Orthorhombic Er4Mn3Sn8 from first principles

The starting structure is that of La4Ni3Sn8 (Pmm2), with La replaced by Er, and Ni replaced by Mn.

VASP relaxed the atoms and the lattice in PBE, with PBE PAW potentials (Mn_pv, Sn_d, Er_3), a 520 eV cutoff, Gaussian smearing of 0.1 eV and 6×6×2 k-points along the computed cell's own vectors. The spins are collinear and spin–orbit coupling is left out, so no moment has an orbital part. An atom's moment is the part within a sphere round it, so the atoms' moments needn't add up to the cell's. In a test, such moments on V to Ni lay typically 0.2 to 0.4 μB from measured ordered moments. In a test, a search of spin orders like the one below ended with antiparallel spins for three in four known antiferromagnets, and with parallel ones for seven in eight ferromagnets.

Computing times, on virtual CPUs of a shared Intel Xeon server
Method | k-points | Work | Runs | Total CPU time
PBE (VASP) | 6×6×2 | 1 cell of 15 atoms, relaxed | 15 | 26 h
A total includes any relaxation, mostly from another method's geometry, and further runs for band edges, spin states, other properties or references, whose cells and meshes can differ.

A machine-learned potential finds that the relaxed structure, once disturbed, distorts and gains about 33 meV per atom or more. The 4f electrons of Er are frozen in the core, as in Er³⁺, so no computed moment includes theirs. By Hund's rules the free ion has 9 μB, from spin and orbit together, and a crystal's field can lower that. The PBE formation energy is against the pure elements, each relaxed by the same method, and has no fitted corrections. In a test on known compounds, such values lay typically 0.05 eV per atom from measured enthalpies, and over 0.18 in one case of ten. It doesn't show whether the crystal is stable against other compounds.

The crystal is orthorhombic (Pmm2). Its 15-atom cell in extended XYZ format, in Å:
15
Lattice="4.3495 0 0 0 4.3516 0 0 0 19.1772" pbc="T T T"
Mn 0 0 6.342
Mn 0 2.176 13.242
Mn 2.175 2.176 3.091
Sn 2.175 0 17.742
Sn 0 0 8.871
Sn 0 2.176 10.71
Sn 2.175 2.176 0.542
Sn 0 0 14.755
Sn 2.175 0 4.705
Sn 2.175 2.176 14.76
Sn 0 2.176 4.703
Er 2.175 0 12.067
Er 0 0 1.797
Er 0 2.176 17.117
Er 2.175 2.176 7.351

Spin moments in μB, without the 4f electrons of Er, in the same order of atoms:
PBE: −2.91 2.82 3.00 0.00 0.01 −0.01 −0.02 −0.03 −0.01 −0.04 −0.01 −0.07 −0.06 −0.04 0.08

Property | Method and value
Net spin moment of the 15-atom cell, without the 4f electrons of Er | PBE gives 2.86 μB
Formation energy | PBE gives −0.209 eV/atom
Volume | PBE gives 24.20 Å³ per atom

In PBE the state given has antiparallel spins that don't cancel, and no gap or one of under 0.1 eV. Its spins started with sizes of 4 μB on Mn. The crystal was first relaxed from a start with parallel spins, and two other patterns of signs were then tried at that geometry. The lower lay 24 meV per atom of Mn below the first state, so it was relaxed in its turn and is the one given. The first had parallel spins, with a net moment of 9.16 μB for this cell. An order that wasn't tried may lie lower. The relaxation kept the symmetry of the atoms and their starting spins. Any distortions of under 0.02 Å were then averaged out.